Crystal record: Ta3Nb3S4 (Amm2)

Ta3Nb3S4 was built from Nb3S2 (I4/mmm) by replacing 50% of the Nb by Ta in an ordered pattern.

r2SCAN+D3(BJ): meta-GGA DFT (our DFT code), gave the structure
HSE06+D3(BJ): hybrid DFT (our DFT code), relaxed for itself

Computing times, on virtual CPUs of a shared AMD EPYC server
Method | k-points | One run
r2SCAN+D3(BJ) (our DFT code) | 7×7×7 | 2.3 min on 1 CPU
r2SCAN+rVV10+SOC (our DFT code) | 7×7×7 | 2.6 min on 2 CPUs
HSE06+D3(BJ) (our DFT code) | 7×7×7 | 96 s on 8 CPUs
One run is the wall time to compute the 10-atom cell from scratch, at fixed geometry with those k-points, plus any analysis of its bands, orbitals and charges, which differs between methods.

The formation energy's elemental references include the S8 molecule. HSE06+D3(BJ) (our DFT code): In tests on layered crystals, this functional made a layer's own lattice about 1% too small, and put the layers about 3% too close. HSE06+D3(BJ) tends to make a metal's bands too wide and its moments too large, so a GGA is often nearer to measurement. The density of states is a broadened average over interpolated bands, and can be 20% or more from the value at the Fermi level itself.

Formation energy (eV/atom): r2SCAN+D3(BJ) gives −0.853, HSE06+D3(BJ) gives −0.925
Volume per atom (Å³): r2SCAN+D3(BJ) gives 17.24, HSE06+D3(BJ) gives 15.42
Bulk modulus (GPa): HSE06+D3(BJ) gives 162
Density of states within 0.4 eV of E_F (states/eV per atom): r2SCAN+D3(BJ) gives 0.47, HSE06+D3(BJ) gives 0.41

It has no band gap in r2SCAN+D3(BJ), and the states at the Fermi level are mainly Ta d and Nb d. It has none in HSE06+D3(BJ) either. With 9×9×9 k-points in place of 7×7×7, r2SCAN+D3(BJ) gives a density of states within 0.4 eV of E_F of 0.43 states/eV per atom. VdW-DF2 in the program VASP disagrees on the volume per atom, giving 19.76 Å³. rVV10 in our DFT code disagrees on the bulk modulus, giving 79 GPa.

At 0 K, r2SCAN+D3(BJ) finds no imaginary vibration at the zone centre. Its r2SCAN+D3(BJ) energy of mixing from Nb3S2 and Ta3S2 in the I4/mmm structure is +12 meV/atom.

The crystal is orthorhombic (Amm2). Its primitive cell in extended XYZ format, in Å:
10
Lattice="-3.3165 3.3165 0 -3.3166 -3.3166 0 1.6583 1.6583 7.8359" pbc="T T T"
S 0 0 2.625
S -3.317 0 2.624
S -1.658 1.658 5.204
S -1.658 -1.658 5.204
Nb -1.658 -1.658 7.836
Nb -1.658 1.658 7.836
Nb -1.658 -1.658 1.623
Ta 0 0 6.214
Ta -3.317 0 6.231
Ta -1.658 1.658 1.619